Relaxed structures: GaSe

Films of GaSe were cut with (10-10) or (11-20) faces. Each has the bulk's composition, and bare surfaces. The in-plane lattice was held at the bulk's, and all atoms relaxed.

GaSe (P63/mmc), relaxed in PW91 (GPAW):
{"group": "P6_3/mmc", "cell": {"a": 3.829, "c": 6.754}, "sites": [["Ga", "2a", 0, 0, 0], ["Se", "2c", "1/3", "2/3", 0.25]]}

The (10-10) surface of GaSe (P63/mmc), 13.3 Å film, relaxed in PBE (Quantum ESPRESSO):
16
Lattice="3.8319 0 0 0 6.7644 0 0 0 25.1816" pbc="T T F"
Se 0 1.691 6.56
Ga 1.916 0.172 7.718
Ga 1.916 3.211 7.718
Se 0 5.073 8.448
Se 1.916 1.691 9.888
Ga 0 3.412 10.933
Ga 0 6.734 10.933
Se 1.916 5.073 12.006
Se 0 1.691 13.175
Ga 1.916 0.03 14.249
Ga 1.916 3.352 14.249
Se 0 5.073 15.293
Se 1.916 1.691 16.733
Ga 0 3.554 17.464
Ga 0 6.593 17.464
Se 1.916 5.073 18.622

The (10-10) surface of GaSe (P63/mmc), 13.3 Å film, relaxed in PW91 (GPAW):
16
Lattice="3.8293 0 0 0 6.7543 0 0 0 25.1816" pbc="T T F"
Se 0 1.689 6.575
Ga 1.915 0.169 7.728
Ga 1.915 3.208 7.728
Se 0 5.066 8.479
Se 1.915 1.689 9.901
Ga 0 3.409 10.932
Ga 0 6.723 10.932
Se 1.915 5.066 12.011
Se 0 1.689 13.171
Ga 1.915 0.032 14.25
Ga 1.915 3.346 14.25
Se 0 5.066 15.281
Se 1.915 1.689 16.702
Ga 0 3.546 17.453
Ga 0 6.585 17.453
Se 1.915 5.066 18.606

The (11-20) surface of GaSe (P63/mmc), 13.4 Å film, relaxed in PBE (Quantum ESPRESSO):
28
Lattice="6.7644 0 0 0 6.6371 0 0 0 24.5086" pbc="T T F"
Ga 0 3.319 6.466
Ga 3.382 3.319 6.466
Se 5.073 0.926 6.604
Se 1.691 5.711 6.604
Ga 0 0 8.2
Ga 3.382 0 8.2
Se 1.691 2.209 8.486
Se 5.073 4.428 8.486
Se 5.073 1.069 10.344
Ga 0 3.319 10.326
Ga 3.382 3.319 10.326
Se 1.691 5.568 10.344
Ga 0 0 12.254
Ga 3.382 0 12.254
Se 1.691 2.224 12.254
Se 5.073 4.413 12.254
Se 5.073 1.069 14.165
Ga 0 3.319 14.183
Ga 3.382 3.319 14.183
Se 1.691 5.568 14.165
Se 1.691 2.209 16.023
Se 5.073 4.428 16.023
Ga 0 0 16.308
Ga 3.382 0 16.308
Se 5.073 0.926 17.905
Se 1.691 5.711 17.905
Ga 0 3.319 18.043
Ga 3.382 3.319 18.043

The (11-20) surface of GaSe (P63/mmc), 13.4 Å film, relaxed in PW91 (GPAW):
28
Lattice="6.7543 0 0 0 6.6326 0 0 0 24.5086" pbc="T T F"
Ga 0 3.316 6.484
Ga 3.377 3.316 6.484
Se 5.066 0.94 6.612
Se 1.689 5.692 6.612
Ga 0 0 8.215
Ga 3.377 0 8.215
Se 1.689 2.206 8.489
Se 5.066 4.427 8.489
Se 5.066 1.069 10.348
Ga 0 3.316 10.331
Ga 3.377 3.316 10.331
Se 1.689 5.563 10.348
Ga 0 0 12.254
Ga 3.377 0 12.254
Se 1.689 2.22 12.254
Se 5.066 4.413 12.254
Se 5.066 1.069 14.161
Ga 0 3.316 14.177
Ga 3.377 3.316 14.177
Se 1.689 5.563 14.161
Se 1.689 2.206 16.02
Se 5.066 4.427 16.02
Ga 0 0 16.294
Ga 3.377 0 16.294
Se 5.066 0.94 17.897
Se 1.689 5.692 17.897
Ga 0 3.316 18.024
Ga 3.377 3.316 18.024
